Relaxed structures from a DFT study of Re on Ga's site in GaN (P63mc)

They can include metastable forms and reference structures, such as a clean host or a free molecule. Learned potentials proposed many of the starting structures, and made any amorphous part.

A periodic cell (Ga35N36Re, charge +4), relaxed in r2SCAN:
72
Lattice="9.5516 0 0 4.7758 8.2719 0 0 0 10.3689" pbc="T T T"
Ga 3.282 1.895 0.034
Ga 6.288 1.893 0.033
Ga 4.784 4.599 0.013
Ga 11.243 4.65 0.034
Ga 7.875 4.654 0.035
Ga 6.379 7.246 0.035
Ga 12.744 7.253 0.033
Ga 9.562 7.357 0.023
N 9.553 1.836 1.794
N 3.19 1.841 1.95
N 7.957 4.595 1.95
N 11.152 4.593 1.949
N 6.369 7.346 1.949
N 12.742 7.345 1.95
N 6.368 1.842 1.95
N 4.779 4.593 1.953
N 9.555 7.352 1.958
Ga 1.706 0.853 2.64
Ga 4.779 0.903 2.62
Ga 7.852 0.853 2.641
Ga 3.199 3.682 2.624
Ga 6.359 3.683 2.625
Ga 9.554 3.803 2.64
Ga 4.78 6.418 2.624
Ga 7.976 6.44 2.622
Ga 11.134 6.44 2.62
N 1.596 0.922 4.544
N 7.968 0.922 4.544
N 9.558 3.676 4.544
N 4.782 0.92 4.553
N 3.192 3.68 4.556
N 6.372 3.68 4.558
N 4.783 6.435 4.556
N 7.967 6.436 4.555
N 11.15 6.436 4.553
Ga 9.557 1.84 5.151
Ga 3.205 1.851 5.18
Ga 6.36 1.851 5.181
Ga 4.782 4.598 5.193
Ga 7.949 4.604 5.182
Ga 11.167 4.605 5.18
Ga 6.372 7.337 5.181
Ga 12.744 7.337 5.181
Ga 9.558 7.355 5.192
N 3.191 1.84 7.147
N 6.365 1.842 7.147
N 9.554 1.835 7.136
N 4.779 4.594 7.144
N 11.152 4.596 7.146
N 6.371 7.346 7.149
N 12.74 7.344 7.147
N 9.555 7.351 7.141
N 7.959 4.596 7.15
Ga 1.611 0.909 7.628
Ga 7.944 0.907 7.631
Ga 9.556 3.693 7.625
Ga 4.779 0.908 7.756
Ga 3.196 3.68 7.759
Ga 6.362 3.681 7.76
Ga 4.779 6.422 7.76
Ga 7.973 6.438 7.757
Ga 11.138 6.438 7.756
N 4.784 0.912 9.722
N 3.192 3.679 9.719
N 6.378 3.679 9.72
N 4.786 6.439 9.721
N 7.981 6.443 9.72
N 11.143 6.441 9.721
N 1.531 0.979 9.76
N 8.024 0.959 9.757
N 9.573 3.59 9.76
Re 9.551 1.839 10.332

A periodic cell (Ga35N36Re, charge +2, atomic moments summing to 1.9 μB), relaxed in r2SCAN:
72
Lattice="9.5516 0 0 4.7758 8.2719 0 0 0 10.3689" pbc="T T T"
Ga 3.247 1.872 0.024
Ga 6.317 1.87 0.024
Ga 4.786 4.6 0.006
Ga 7.918 4.636 0.022
Ga 11.206 4.631 0.024
Ga 6.384 7.292 0.022
Ga 12.737 7.29 0.024
Ga 9.56 7.356 0.012
N 9.553 1.837 1.901
N 3.191 1.84 1.956
N 6.367 1.84 1.956
N 4.78 4.594 1.951
N 7.96 4.597 1.954
N 11.151 4.595 1.955
N 6.372 7.347 1.954
N 12.74 7.346 1.956
N 9.556 7.352 1.954
Ga 1.64 0.892 2.613
Ga 4.779 0.91 2.609
Ga 7.916 0.891 2.615
Ga 3.195 3.68 2.609
Ga 6.364 3.68 2.608
Ga 9.555 3.728 2.614
Ga 4.78 6.424 2.608
Ga 7.971 6.437 2.609
Ga 11.14 6.436 2.609
N 1.593 0.924 4.547
N 7.97 0.923 4.548
N 9.558 3.674 4.548
N 4.783 6.435 4.549
N 4.782 0.92 4.55
N 3.192 3.68 4.55
N 6.373 3.68 4.55
N 7.967 6.436 4.551
N 11.149 6.437 4.55
Ga 3.197 1.846 5.178
Ga 6.367 1.846 5.179
Ga 9.557 1.84 5.181
Ga 4.782 4.598 5.188
Ga 7.957 4.601 5.18
Ga 11.159 4.601 5.178
Ga 6.373 7.346 5.18
Ga 12.743 7.345 5.178
Ga 9.558 7.355 5.187
N 3.191 1.84 7.136
N 6.365 1.841 7.138
N 4.78 4.594 7.14
N 7.96 4.597 7.14
N 11.152 4.596 7.137
N 6.372 7.347 7.14
N 12.739 7.344 7.137
N 9.556 7.352 7.138
N 9.554 1.835 7.162
Ga 1.617 0.907 7.704
Ga 7.939 0.904 7.701
Ga 9.556 3.698 7.704
Ga 4.778 0.913 7.76
Ga 3.192 3.678 7.766
Ga 6.367 3.678 7.766
Ga 4.78 6.427 7.766
Ga 7.969 6.436 7.762
Ga 11.142 6.434 7.76
N 1.609 0.926 9.731
N 4.782 0.915 9.721
N 7.95 0.913 9.73
N 3.195 3.681 9.724
N 6.379 3.68 9.725
N 9.567 3.684 9.729
N 4.786 6.44 9.725
N 7.977 6.441 9.719
N 11.144 6.437 9.721
Re 9.551 1.835 10.311

A periodic cell (Ga35N36Re), relaxed in r2SCAN:
72
Lattice="9.5516 0 0 4.7758 8.2719 0 0 0 10.3689" pbc="T T T"
Ga 3.221 1.845 0.038
Ga 6.343 1.844 0.039
Ga 4.783 4.599 0.01
Ga 7.949 4.627 0.034
Ga 11.17 4.622 0.036
Ga 6.391 7.326 0.035
Ga 12.728 7.325 0.037
Ga 9.559 7.356 0.007
N 9.554 1.833 1.916
N 3.195 1.839 1.981
N 6.363 1.839 1.982
N 4.779 4.594 1.96
N 7.96 4.599 1.977
N 11.152 4.598 1.979
N 6.375 7.342 1.978
N 12.736 7.341 1.98
N 9.555 7.351 1.96
Ga 1.585 0.924 2.592
Ga 4.779 0.912 2.616
Ga 7.973 0.922 2.593
Ga 3.192 3.677 2.612
Ga 6.367 3.678 2.61
Ga 9.556 3.659 2.592
Ga 4.78 6.428 2.611
Ga 7.97 6.435 2.615
Ga 11.14 6.434 2.615
N 1.591 0.925 4.564
N 4.782 0.916 4.561
N 7.973 0.925 4.564
N 3.197 3.682 4.558
N 6.37 3.682 4.556
N 9.558 3.669 4.564
N 4.784 6.431 4.557
N 7.971 6.439 4.561
N 11.146 6.438 4.559
Ga 3.193 1.844 5.185
Ga 6.371 1.844 5.185
Ga 9.558 1.84 5.227
Ga 4.784 4.599 5.206
Ga 7.961 4.599 5.185
Ga 11.156 4.599 5.184
Ga 6.373 7.351 5.187
Ga 9.56 7.356 5.202
Ga 12.744 7.351 5.185
N 3.198 1.845 7.132
N 6.359 1.846 7.132
N 7.95 4.601 7.133
N 11.161 4.6 7.132
N 6.37 7.339 7.136
N 12.741 7.337 7.133
N 9.555 1.837 7.223
N 4.78 4.595 7.158
N 9.556 7.352 7.154
Ga 1.635 0.896 7.767
Ga 4.779 0.923 7.783
Ga 7.922 0.894 7.763
Ga 3.186 3.674 7.79
Ga 6.373 3.674 7.79
Ga 9.555 3.723 7.763
Ga 4.779 6.435 7.79
Ga 7.961 6.432 7.783
Ga 11.15 6.43 7.783
N 1.703 0.864 9.709
N 4.783 0.922 9.736
N 7.862 0.861 9.708
N 3.19 3.679 9.745
N 6.38 3.678 9.746
N 9.559 3.799 9.705
N 4.784 6.442 9.747
N 7.971 6.438 9.731
N 11.15 6.435 9.735
Re 9.553 1.84 10.153

A periodic cell (Ga35N36Re, charge +1, atomic moments summing to 1 μB), relaxed in r2SCAN:
72
Lattice="9.5516 0 0 4.7758 8.2719 0 0 0 10.3689" pbc="T T T"
Ga 3.229 1.86 0.034
Ga 6.314 1.864 0.032
Ga 4.796 4.603 0.008
Ga 7.951 4.628 0.024
Ga 11.19 4.617 0.033
Ga 6.395 7.325 0.025
Ga 12.735 7.285 0.031
Ga 9.564 7.356 0.011
N 9.563 1.835 1.907
N 3.197 1.841 1.973
N 6.369 1.84 1.967
N 4.786 4.594 1.956
N 7.967 4.598 1.961
N 11.157 4.595 1.971
N 6.38 7.346 1.961
N 12.743 7.343 1.966
N 9.562 7.353 1.957
Ga 1.609 0.908 2.597
Ga 4.782 0.912 2.613
Ga 7.954 0.91 2.602
Ga 3.199 3.679 2.611
Ga 6.373 3.681 2.607
Ga 9.556 3.683 2.598
Ga 4.788 6.427 2.606
Ga 7.976 6.436 2.607
Ga 11.145 6.433 2.612
N 1.6 0.927 4.554
N 4.79 0.92 4.556
N 7.981 0.927 4.552
N 3.203 3.684 4.554
N 6.38 3.684 4.552
N 9.566 3.674 4.555
N 4.792 6.436 4.552
N 7.976 6.44 4.553
N 11.154 6.44 4.555
Ga 3.202 1.848 5.18
Ga 6.376 1.848 5.178
Ga 9.567 1.843 5.202
Ga 4.791 4.601 5.196
Ga 7.969 4.602 5.182
Ga 11.164 4.602 5.179
Ga 6.381 7.353 5.183
Ga 9.565 7.357 5.194
Ga 12.75 7.35 5.177
N 3.203 1.846 7.132
N 6.37 1.845 7.134
N 4.79 4.597 7.149
N 7.966 4.601 7.136
N 11.166 4.599 7.132
N 6.38 7.348 7.138
N 12.748 7.343 7.133
N 9.565 7.353 7.146
N 9.56 1.838 7.194
Ga 1.636 0.906 7.741
Ga 7.936 0.899 7.719
Ga 9.567 3.714 7.737
Ga 4.784 0.92 7.769
Ga 3.2 3.679 7.779
Ga 6.38 3.68 7.776
Ga 4.79 6.434 7.776
Ga 7.973 6.436 7.771
Ga 11.154 6.431 7.77
N 1.652 0.918 9.717
N 4.778 0.919 9.727
N 7.88 0.868 9.72
N 3.205 3.684 9.737
N 6.391 3.681 9.733
N 9.583 3.725 9.713
N 4.795 6.445 9.733
N 7.979 6.441 9.724
N 11.148 6.428 9.727
Re 9.494 1.806 10.22

A periodic cell (Ga35N36Re, charge +3, atomic moments summing to 0.9 μB), relaxed in r2SCAN:
72
Lattice="9.5516 0 0 4.7758 8.2719 0 0 0 10.3689" pbc="T T T"
Ga 3.266 1.889 0.033
Ga 6.298 1.887 0.03
Ga 4.791 4.604 0.009
Ga 7.901 4.646 0.026
Ga 11.227 4.638 0.032
Ga 6.385 7.273 0.025
Ga 12.742 7.266 0.029
Ga 9.567 7.361 0.016
N 9.547 1.83 1.847
N 7.96 4.595 1.947
N 6.372 7.346 1.946
N 3.185 1.84 1.958
N 6.364 1.842 1.956
N 4.778 4.593 1.952
N 11.147 4.589 1.956
N 12.739 7.34 1.954
N 9.557 7.353 1.954
Ga 1.661 0.87 2.625
Ga 4.773 0.907 2.617
Ga 7.871 0.863 2.634
Ga 3.195 3.68 2.618
Ga 6.361 3.683 2.616
Ga 9.548 3.75 2.625
Ga 4.78 6.419 2.614
Ga 7.976 6.438 2.61
Ga 11.133 6.432 2.616
N 1.592 0.922 4.546
N 7.968 0.921 4.548
N 9.556 3.673 4.546
N 7.967 6.436 4.548
N 4.783 0.921 4.554
N 3.192 3.68 4.554
N 6.373 3.68 4.553
N 4.783 6.435 4.551
N 11.15 6.436 4.552
Ga 3.199 1.849 5.178
Ga 9.556 1.839 5.168
Ga 6.362 1.85 5.183
Ga 4.782 4.598 5.19
Ga 7.954 4.603 5.18
Ga 11.162 4.602 5.178
Ga 6.373 7.341 5.18
Ga 12.743 7.339 5.182
Ga 9.558 7.356 5.186
N 3.189 1.839 7.141
N 6.368 1.841 7.149
N 9.549 1.832 7.148
N 4.779 4.594 7.141
N 7.96 4.598 7.142
N 11.15 4.594 7.14
N 6.373 7.347 7.142
N 12.74 7.347 7.148
N 9.556 7.352 7.137
Ga 1.611 0.908 7.67
Ga 7.942 0.906 7.673
Ga 9.554 3.692 7.668
Ga 4.776 0.911 7.757
Ga 3.194 3.68 7.762
Ga 6.365 3.683 7.762
Ga 4.782 6.424 7.761
Ga 7.973 6.438 7.755
Ga 11.138 6.434 7.757
N 4.782 0.917 9.721
N 1.579 0.982 9.731
N 9.597 3.627 9.724
N 3.201 3.686 9.722
N 6.384 3.684 9.721
N 4.791 6.444 9.721
N 7.985 6.445 9.716
N 11.145 6.437 9.72
N 7.98 0.935 9.783
Re 9.552 1.835 10.321

A periodic cell (Ga69N70Re, charge +4), relaxed in r2SCAN:
140
Lattice="9.5516 5.5146 -5.1844 3.1839 11.0292 5.1844 11.1435 -2.7573 5.1844" pbc="T T T"
N 9.55 7.354 -3.398
N 7.961 4.592 -3.244
N 11.142 4.591 -3.246
Ga 6.347 3.656 -2.593
Ga 9.551 3.659 -2.582
Ga 7.845 6.369 -2.555
Ga 11.259 6.368 -2.56
N 6.371 3.675 -0.651
N 12.735 3.68 -0.652
N 15.925 3.669 -0.657
N 7.966 6.437 -0.658
N 11.138 6.437 -0.663
N 14.324 6.431 -0.651
N 9.553 9.183 -0.662
N 11.14 11.944 -0.651
N 1.517 0.966 -0.616
N 9.552 3.679 -0.647
N 12.737 9.19 -0.642
Ga 6.382 1.84 -0.012
Ga 9.543 1.841 -0.025
Ga 12.745 1.843 -0.027
Ga 3.297 1.892 0.023
Ga 4.805 4.612 -0.001
Ga 7.962 4.587 0
Ga 11.142 4.589 -0.004
Ga 14.315 4.598 -0.008
Ga 17.404 4.65 0.024
Ga 6.361 7.359 0
Ga 9.553 7.353 -0.004
Ga 12.74 7.36 0.003
Ga 15.89 7.372 -0.006
Ga 7.954 10.112 -0.003
Ga 11.153 10.11 0.003
Ga 14.332 10.112 0
Ga 12.738 12.831 -0.006
N 4.775 -0.918 1.943
N 3.188 1.843 1.94
N 6.366 1.843 1.938
N 12.743 1.844 1.95
N 15.921 1.839 1.944
N 1.598 4.596 1.939
N 4.772 4.593 1.941
N 7.957 4.598 1.94
N 11.143 4.6 1.939
N 14.328 4.599 1.94
N 17.507 4.599 1.941
N 6.369 7.349 1.942
N 9.553 7.353 1.932
N 12.734 7.352 1.944
N 15.922 7.351 1.942
N 19.098 7.353 1.938
N 7.963 10.108 1.94
N 11.142 10.11 1.944
N 17.507 10.109 1.94
N 9.555 12.867 1.94
N 12.736 12.871 1.941
N 15.917 12.865 1.941
N 9.543 1.846 1.951
N 14.327 10.11 1.951
Ga 11.142 0.942 2.434
Ga 4.803 0.909 2.591
Ga 7.948 0.926 2.568
Ga 14.336 0.924 2.571
Ga 3.201 3.687 2.61
Ga 6.368 3.683 2.585
Ga 9.55 3.697 2.572
Ga 12.733 3.694 2.571
Ga 15.891 3.668 2.592
Ga 4.782 6.431 2.585
Ga 7.964 6.436 2.579
Ga 11.142 6.439 2.58
Ga 14.324 6.438 2.58
Ga 17.495 6.443 2.604
Ga 20.695 6.567 2.626
Ga 6.384 9.179 2.573
Ga 9.555 9.187 2.58
Ga 12.734 9.19 2.579
Ga 15.917 9.192 2.583
Ga 19.096 9.221 2.587
Ga 7.974 11.937 2.571
Ga 11.147 11.944 2.579
Ga 14.327 11.946 2.582
Ga 17.51 11.947 2.577
Ga 15.942 14.685 2.587
N 7.956 0.92 4.527
N 14.332 0.92 4.529
N 6.371 3.679 4.535
N 9.561 3.679 4.526
N 12.728 3.677 4.526
N 15.921 3.678 4.534
N 4.781 6.433 4.535
N 7.967 6.436 4.529
N 11.142 6.431 4.532
N 14.327 6.431 4.534
N 17.515 6.431 4.538
N 3.183 9.186 4.527
N 6.375 9.196 4.528
N 9.549 9.189 4.532
N 12.732 9.188 4.543
N 15.927 9.187 4.546
N 19.107 9.187 4.532
N 7.958 11.94 4.527
N 11.142 11.947 4.534
N 17.516 11.95 4.536
N 14.329 11.956 4.546
N 20.693 11.954 4.528
N 9.63 -1.793 4.565
N 11.146 0.828 4.566
Re 11.147 -0.92 5.142
Ga 14.328 10.11 5.122
Ga 9.444 1.911 5.206
Ga 12.838 1.907 5.207
Ga 7.949 4.612 5.174
Ga 11.143 4.609 5.179
Ga 14.336 4.606 5.173
Ga 6.378 7.334 5.175
Ga 12.732 7.343 5.152
Ga 15.918 7.344 5.16
Ga 9.553 7.353 5.171
Ga 4.785 9.978 5.206
Ga 7.972 10.102 5.179
Ga 11.134 10.111 5.151
Ga 17.521 10.114 5.158
Ga 20.692 10.097 5.177
Ga 22.281 12.745 5.208
Ga 19.097 12.863 5.18
N 11.144 4.594 7.127
N 14.331 4.591 7.123
N 12.736 7.343 7.132
N 15.921 7.342 7.136
N 9.549 7.351 7.125
N 11.135 10.116 7.132
N 14.328 10.111 7.128
N 17.52 10.114 7.135
Ga 12.717 9.18 7.616
Ga 15.937 9.179 7.618
Ga 12.74 3.704 7.775
Ga 11.129 6.431 7.754
Ga 14.327 6.42 7.752
Ga 9.542 9.179 7.755

A periodic cell (Ga69N70Re, charge +2, atomic moments summing to 1.9 μB), relaxed in r2SCAN:
140
Lattice="9.5516 5.5146 -5.1844 3.1839 11.0292 5.1844 11.1435 -2.7573 5.1844" pbc="T T T"
N 9.552 7.353 -3.297
N 7.958 4.592 -3.235
N 11.144 4.594 -3.234
Ga 6.357 3.667 -2.588
Ga 9.552 3.668 -2.585
Ga 7.914 6.408 -2.579
Ga 11.192 6.41 -2.58
N 7.964 6.435 -0.653
N 11.139 6.435 -0.653
N 9.552 9.184 -0.653
N 1.592 0.919 -0.639
N 6.368 3.675 -0.642
N 9.552 3.675 -0.642
N 12.737 3.676 -0.642
N 15.917 3.671 -0.645
N 14.326 6.433 -0.639
N 12.738 9.191 -0.637
N 11.144 11.945 -0.639
Ga 6.375 1.839 -0.001
Ga 9.546 1.837 -0.012
Ga 12.74 1.839 -0.012
Ga 3.25 1.865 0.017
Ga 4.79 4.603 0.005
Ga 7.961 4.592 -0.003
Ga 11.143 4.592 -0.005
Ga 14.319 4.598 0.001
Ga 17.445 4.622 0.016
Ga 6.365 7.355 -0.003
Ga 9.551 7.352 0.001
Ga 12.735 7.356 0.003
Ga 15.906 7.363 0.002
Ga 7.957 10.11 -0.005
Ga 11.147 10.107 0.003
Ga 14.332 10.112 0.005
Ga 12.738 12.85 0.002
N 7.958 4.598 1.945
N 11.143 4.598 1.944
N 6.369 7.35 1.946
N 9.552 7.353 1.944
N 7.961 10.108 1.945
N 4.776 -0.917 1.951
N 3.189 1.842 1.951
N 6.368 1.839 1.95
N 9.547 1.844 1.952
N 12.741 1.844 1.952
N 15.919 1.838 1.952
N 1.597 4.598 1.951
N 4.776 4.596 1.953
N 14.328 4.596 1.951
N 17.508 4.596 1.95
N 12.734 7.352 1.951
N 15.921 7.353 1.953
N 19.102 7.353 1.95
N 11.142 10.109 1.951
N 14.328 10.111 1.958
N 17.513 10.11 1.951
N 9.552 12.867 1.951
N 12.736 12.869 1.953
N 15.921 12.868 1.951
Ga 11.144 0.944 2.515
Ga 4.789 0.915 2.598
Ga 7.954 0.923 2.583
Ga 14.331 0.921 2.584
Ga 3.195 3.683 2.606
Ga 6.369 3.679 2.592
Ga 9.549 3.689 2.581
Ga 12.733 3.688 2.583
Ga 15.906 3.672 2.596
Ga 4.779 6.434 2.592
Ga 7.961 6.435 2.586
Ga 11.142 6.436 2.588
Ga 14.325 6.436 2.588
Ga 17.503 6.438 2.6
Ga 20.699 6.487 2.605
Ga 6.377 9.183 2.582
Ga 9.553 9.188 2.588
Ga 12.735 9.191 2.59
Ga 15.92 9.193 2.591
Ga 19.102 9.204 2.593
Ga 7.969 11.94 2.583
Ga 11.144 11.945 2.588
Ga 14.329 11.948 2.591
Ga 17.513 11.949 2.587
Ga 15.931 14.698 2.593
N 9.551 -1.84 4.544
N 7.96 0.919 4.541
N 11.145 0.919 4.543
N 14.33 0.919 4.541
N 6.37 3.676 4.543
N 9.556 3.681 4.537
N 12.733 3.679 4.538
N 15.92 3.675 4.543
N 4.778 6.434 4.543
N 7.964 6.435 4.538
N 11.144 6.432 4.54
N 14.328 6.431 4.542
N 17.512 6.433 4.542
N 3.185 9.189 4.541
N 6.375 9.19 4.537
N 9.552 9.19 4.54
N 19.105 9.19 4.542
N 7.962 11.942 4.538
N 11.142 11.947 4.542
N 17.514 11.948 4.542
N 20.69 11.947 4.54
N 12.734 9.189 4.55
N 15.919 9.191 4.551
N 14.328 11.947 4.551
Re 11.143 -0.919 5.122
Ga 9.494 1.885 5.201
Ga 12.792 1.882 5.201
Ga 7.954 4.605 5.183
Ga 11.144 4.604 5.185
Ga 14.333 4.601 5.183
Ga 6.374 7.342 5.182
Ga 12.734 7.346 5.171
Ga 15.917 7.348 5.173
Ga 9.554 7.353 5.179
Ga 4.789 10.036 5.202
Ga 7.968 10.105 5.185
Ga 11.137 10.111 5.17
Ga 14.325 10.108 5.167
Ga 17.515 10.112 5.172
Ga 20.694 10.1 5.185
Ga 22.278 12.795 5.201
Ga 19.097 12.864 5.186
N 11.145 4.594 7.135
N 14.329 4.596 7.135
N 12.734 7.345 7.136
N 15.921 7.346 7.137
N 9.552 7.353 7.133
N 11.136 10.113 7.136
N 17.518 10.112 7.137
N 14.327 10.11 7.158
Ga 12.713 9.178 7.699
Ga 15.941 9.178 7.701
Ga 12.739 3.689 7.783
Ga 11.134 6.43 7.769
Ga 14.328 6.427 7.768
Ga 9.543 9.185 7.769

A periodic cell (Ga69N70Re), relaxed in r2SCAN:
140
Lattice="9.5516 5.5146 -5.1844 3.1839 11.0292 5.1844 11.1435 -2.7573 5.1844" pbc="T T T"
N 9.553 7.351 -3.266
N 7.956 4.588 -3.22
N 11.147 4.589 -3.222
Ga 6.364 3.674 -2.582
Ga 9.552 3.677 -2.587
Ga 7.971 6.44 -2.608
Ga 11.135 6.441 -2.608
N 1.693 0.862 -0.663
N 6.366 3.673 -0.631
N 9.55 3.677 -0.637
N 12.73 3.676 -0.637
N 15.896 3.671 -0.638
N 7.961 6.434 -0.645
N 11.145 6.433 -0.643
N 14.329 6.433 -0.628
N 9.554 9.189 -0.644
N 12.738 9.191 -0.628
N 11.145 11.947 -0.628
Ga 3.227 1.838 0.023
Ga 6.381 1.837 0.009
Ga 9.548 1.841 -0.004
Ga 12.742 1.841 -0.005
Ga 4.778 4.596 0.01
Ga 7.957 4.599 -0.004
Ga 11.14 4.598 -0.003
Ga 14.315 4.595 0.007
Ga 17.469 4.593 0.023
Ga 6.37 7.348 -0.003
Ga 9.553 7.352 -0.006
Ga 12.732 7.352 0.004
Ga 15.919 7.356 0.007
Ga 7.962 10.105 -0.003
Ga 11.142 10.106 0.004
Ga 14.328 10.11 0.008
Ga 12.739 12.865 0.007
N 9.538 1.849 1.944
N 12.75 1.848 1.944
N 9.552 7.353 1.95
N 4.772 -0.917 1.955
N 3.193 1.841 1.967
N 6.369 1.838 1.962
N 15.919 1.838 1.959
N 1.598 4.601 1.966
N 4.776 4.595 1.962
N 7.956 4.599 1.951
N 11.144 4.597 1.952
N 14.329 4.598 1.957
N 17.502 4.596 1.966
N 6.369 7.347 1.951
N 12.736 7.356 1.959
N 15.92 7.358 1.96
N 19.099 7.356 1.962
N 7.962 10.109 1.952
N 11.146 10.109 1.959
N 14.328 10.11 1.961
N 17.51 10.11 1.96
N 9.555 12.867 1.957
N 12.74 12.866 1.961
N 15.92 12.865 1.959
Ga 4.779 0.918 2.605
Ga 7.961 0.92 2.6
Ga 14.327 0.918 2.598
Ga 11.144 0.965 2.574
Ga 3.185 3.677 2.606
Ga 6.369 3.678 2.597
Ga 9.547 3.686 2.59
Ga 12.738 3.683 2.594
Ga 15.916 3.674 2.603
Ga 4.778 6.434 2.597
Ga 7.962 6.434 2.591
Ga 11.143 6.435 2.591
Ga 14.329 6.435 2.593
Ga 17.511 6.434 2.599
Ga 20.697 6.42 2.576
Ga 6.374 9.182 2.59
Ga 9.552 9.189 2.592
Ga 12.739 9.193 2.603
Ga 15.917 9.194 2.604
Ga 19.104 9.191 2.597
Ga 7.967 11.946 2.594
Ga 11.146 11.948 2.593
Ga 14.329 11.945 2.604
Ga 17.515 11.95 2.593
Ga 15.921 14.705 2.597
N 9.451 -1.897 4.519
N 11.145 1.035 4.517
N 9.544 3.697 4.543
N 12.745 3.697 4.546
N 7.964 6.434 4.546
N 11.145 6.435 4.544
N 14.332 6.436 4.543
N 17.512 6.431 4.548
N 6.383 9.173 4.543
N 9.555 9.188 4.544
N 19.102 9.185 4.547
N 7.984 11.944 4.547
N 11.149 11.948 4.543
N 17.512 11.946 4.542
N 20.68 11.929 4.546
N 7.962 0.916 4.554
N 14.327 0.917 4.553
N 6.368 3.677 4.551
N 15.917 3.674 4.554
N 4.778 6.432 4.551
N 3.184 9.193 4.555
N 12.742 9.193 4.563
N 15.916 9.194 4.563
N 14.33 11.942 4.563
Re 11.142 -0.917 4.983
Ga 9.532 1.873 5.203
Ga 12.758 1.874 5.206
Ga 7.955 4.603 5.19
Ga 11.144 4.599 5.187
Ga 14.334 4.606 5.194
Ga 6.373 7.344 5.189
Ga 12.738 7.346 5.181
Ga 15.921 7.348 5.181
Ga 9.555 7.353 5.186
Ga 4.798 10.075 5.204
Ga 7.965 10.108 5.187
Ga 11.14 10.113 5.181
Ga 14.329 10.11 5.219
Ga 17.517 10.112 5.181
Ga 20.69 10.099 5.191
Ga 22.264 12.832 5.206
Ga 19.098 12.864 5.19
N 11.143 4.59 7.139
N 14.328 4.596 7.147
N 12.734 7.334 7.13
N 15.922 7.336 7.13
N 9.554 7.354 7.138
N 11.127 10.117 7.13
N 17.527 10.116 7.13
N 14.327 10.11 7.209
Ga 12.736 3.678 7.789
Ga 11.14 6.426 7.78
Ga 14.329 6.435 7.785
Ga 9.544 9.191 7.78
Ga 12.695 9.167 7.76
Ga 15.958 9.168 7.762

A periodic cell (Ga69N70Re, charge +1, atomic moments summing to 1 μB), relaxed in r2SCAN:
140
Lattice="9.5516 5.5146 -5.1844 3.1839 11.0292 5.1844 11.1435 -2.7573 5.1844" pbc="T T T"
N 9.552 7.35 -3.293
N 7.955 4.587 -3.224
N 11.142 4.591 -3.233
Ga 6.359 3.668 -2.583
Ga 9.552 3.67 -2.587
Ga 7.946 6.428 -2.598
Ga 11.148 6.427 -2.602
N 1.621 0.914 -0.654
N 7.963 6.434 -0.656
N 11.14 6.432 -0.651
N 9.551 9.184 -0.652
N 6.367 3.673 -0.636
N 9.55 3.674 -0.64
N 12.73 3.674 -0.642
N 15.9 3.667 -0.641
N 14.328 6.431 -0.633
N 12.737 9.189 -0.631
N 11.143 11.945 -0.632
Ga 3.221 1.847 0.023
Ga 6.372 1.836 0.004
Ga 9.546 1.837 -0.008
Ga 12.739 1.839 -0.01
Ga 4.783 4.596 0.008
Ga 7.959 4.595 -0.006
Ga 11.14 4.595 -0.005
Ga 14.312 4.595 0.004
Ga 17.44 4.608 0.02
Ga 6.368 7.35 -0.006
Ga 9.552 7.35 -0.004
Ga 12.731 7.351 0.002
Ga 15.914 7.357 0.004
Ga 7.959 10.104 -0.005
Ga 11.142 10.104 0.002
Ga 14.329 10.108 0.005
Ga 12.739 12.855 0.005
N 9.542 1.845 1.949
N 12.747 1.847 1.946
N 7.955 4.597 1.946
N 11.142 4.596 1.948
N 6.367 7.348 1.946
N 9.55 7.351 1.946
N 19.1 7.353 1.948
N 7.959 10.107 1.947
N 4.771 -0.918 1.953
N 3.186 1.84 1.962
N 6.366 1.836 1.956
N 15.918 1.836 1.956
N 1.594 4.596 1.962
N 4.774 4.594 1.957
N 14.327 4.596 1.954
N 17.501 4.594 1.955
N 12.733 7.352 1.955
N 15.919 7.353 1.956
N 11.142 10.106 1.955
N 14.327 10.108 1.959
N 17.51 10.108 1.955
N 9.551 12.865 1.955
N 12.735 12.865 1.957
N 15.918 12.866 1.955
Ga 11.147 0.958 2.544
Ga 4.777 0.917 2.602
Ga 7.955 0.92 2.588
Ga 14.329 0.917 2.593
Ga 3.187 3.677 2.607
Ga 6.367 3.677 2.593
Ga 9.546 3.688 2.584
Ga 12.735 3.685 2.59
Ga 15.909 3.67 2.6
Ga 4.777 6.431 2.594
Ga 7.959 6.433 2.588
Ga 11.14 6.434 2.589
Ga 14.325 6.434 2.591
Ga 17.507 6.435 2.596
Ga 20.69 6.44 2.584
Ga 6.373 9.181 2.585
Ga 9.55 9.187 2.59
Ga 12.735 9.189 2.596
Ga 15.917 9.191 2.598
Ga 19.102 9.193 2.593
Ga 7.964 11.942 2.59
Ga 11.142 11.944 2.591
Ga 14.327 11.944 2.597
Ga 17.511 11.947 2.589
Ga 15.921 14.702 2.593
N 9.48 -1.894 4.537
N 7.965 0.913 4.545
N 14.331 0.916 4.548
N 11.166 0.977 4.528
N 6.37 3.674 4.546
N 9.552 3.685 4.539
N 12.74 3.688 4.543
N 15.918 3.672 4.548
N 4.778 6.431 4.546
N 7.96 6.434 4.542
N 11.142 6.431 4.542
N 14.329 6.432 4.543
N 17.511 6.43 4.542
N 3.186 9.189 4.547
N 6.371 9.188 4.54
N 9.549 9.188 4.543
N 19.101 9.183 4.542
N 7.964 11.944 4.543
N 11.142 11.946 4.544
N 17.51 11.945 4.541
N 20.68 11.931 4.544
N 12.735 9.188 4.558
N 15.916 9.191 4.557
N 14.327 11.942 4.557
Re 11.071 -0.915 5.032
Ga 9.521 1.874 5.195
Ga 12.781 1.878 5.208
Ga 7.954 4.601 5.185
Ga 11.145 4.6 5.186
Ga 14.334 4.602 5.189
Ga 6.369 7.347 5.185
Ga 12.734 7.342 5.175
Ga 15.918 7.347 5.177
Ga 9.551 7.352 5.182
Ga 4.787 10.078 5.197
Ga 7.962 10.107 5.185
Ga 11.134 10.11 5.175
Ga 14.325 10.107 5.193
Ga 17.515 10.11 5.176
Ga 20.688 10.093 5.19
Ga 22.269 12.788 5.209
Ga 19.094 12.859 5.189
N 11.143 4.589 7.137
N 14.326 4.593 7.141
N 12.731 7.336 7.134
N 15.919 7.341 7.132
N 9.551 7.35 7.136
N 11.129 10.111 7.135
N 17.522 10.113 7.131
N 14.324 10.109 7.188
Ga 12.701 9.168 7.718
Ga 15.951 9.173 7.741
Ga 12.736 3.679 7.788
Ga 11.133 6.422 7.776
Ga 14.329 6.427 7.775
Ga 9.537 9.185 7.774
